Magnetic moments of AgMnTaO4 (P4322)

The starting structure is that of LiMnNbO4 (P4322), with Li replaced by Ag, and Nb replaced by Ta.

VASP relaxed the atoms and the lattice in PBE+U, with PBE PAW potentials (O, Mn_pv, Ag, Ta_pv), a 520 eV cutoff, Gaussian smearing of 0.05 eV, U = 3.9 eV on Mn d and 4×4×3 k-points along the computed cell's own vectors. r2SCAN was run once at that geometry, with no U, from the same starting spins. The spins are collinear and spin–orbit coupling is left out, so no moment has an orbital part. An atom's moment is the part within a sphere round it, so the atoms' moments needn't add up to the cell's. In a test, such moments on V to Ni lay typically 0.2 to 0.4 μB from measured ordered moments. In a test, a search of spin orders like the one below ended with antiparallel spins for three in four known antiferromagnets, and with parallel ones for seven in eight ferromagnets.

Computing times, on virtual CPUs of a shared Intel Xeon server
Method | k-points | Work | Runs | Total CPU time
PBE+U (VASP) | 4×4×3 | 1 cell of 28 atoms, relaxed | 6 | 3.1 h
r2SCAN (VASP) | 4×4×3 | 1 cell of 28 atoms, fixed geometry | 1 | 69 min
A total includes any relaxation, mostly from another method's geometry, and further runs for band edges, spin states, other properties or references, whose cells and meshes can differ.

The PBE+U formation energy is against the pure elements, each relaxed by the same method but with no U on Mn. It includes the fitted corrections of Wang et al. (2021) that the Materials Project uses: −0.687 eV for each O and −1.668 eV for each Mn. In a test on known compounds, such values lay typically 0.05 eV per atom from measured enthalpies, and over 0.18 in one case of ten. It doesn't show whether the crystal is stable against other compounds.

The crystal is tetragonal (P4322). Its 28-atom cell in fractional coordinates:
a, b, c = 6.487, 6.487, 9.155 Å; α, β, γ = 90°, 90°, 90°
O 0.9835 0.2798 0.7753
O 0.9835 0.7202 0.7247
O 0.2798 0.9835 0.4747
O 0.2798 0.0165 0.0253
O 0.7202 0.9835 0.5253
O 0.7202 0.0165 0.9747
O 0.0165 0.2798 0.2247
O 0.0165 0.7202 0.2753
O 0.276 0.5103 0.5089
O 0.276 0.4897 0.9911
O 0.5103 0.276 0.7411
O 0.5103 0.724 0.7589
O 0.4897 0.276 0.2589
O 0.4897 0.724 0.2411
O 0.724 0.4897 0.0089
O 0.724 0.5103 0.4911
Mn 0.5 0.241 0.5
Mn 0.5 0.759 0
Mn 0.241 0.5 0.75
Mn 0.759 0.5 0.25
Ag 0 0.2279 0.5
Ag 0 0.7721 0
Ag 0.2279 0 0.75
Ag 0.7721 0 0.25
Ta 0.2672 0.2672 0.125
Ta 0.2672 0.7328 0.375
Ta 0.7328 0.2672 0.875
Ta 0.7328 0.7328 0.625

Spin moments in μB, in the same order of atoms:
PBE+U: −0.01 −0.01 0.01 0.01 0.01 0.01 −0.01 −0.01 0.00 0.00 0.00 0.00 0.00 0.00 0.00 0.00 4.62 4.62 −4.62 −4.62 0.00 0.00 0.00 0.00 0.00 0.00 0.00 0.00
r2SCAN: −0.02 −0.02 0.02 0.02 0.02 0.02 −0.02 −0.02 0.00 0.00 0.00 0.00 0.00 0.00 0.00 0.00 4.55 4.55 −4.55 −4.55 0.00 0.00 0.00 0.00 0.00 0.00 0.00 0.00

Property | Method and value
Net spin moment of the 28-atom cell | PBE+U gives 0.00 μB, r2SCAN gives 0.00 μB
Formation energy | PBE+U gives −2.255 eV/atom
Volume | PBE+U gives 13.76 Å³ per atom

In PBE+U the state given has antiparallel spins that cancel, and a gap at the computed k-points. Its spins started with sizes of 5 μB on Mn. The crystal was first relaxed from a start with parallel spins, and two other patterns of signs were then tried at that geometry. The lower lay 6 meV per atom of Mn below the first state, so it was relaxed in its turn and is the one given. The first had parallel spins, with a net moment of 20.00 μB for this cell. So small a difference leaves the true order open. The relaxation kept the symmetry of the atoms and their starting spins. Any distortions of under 0.02 Å were then averaged out.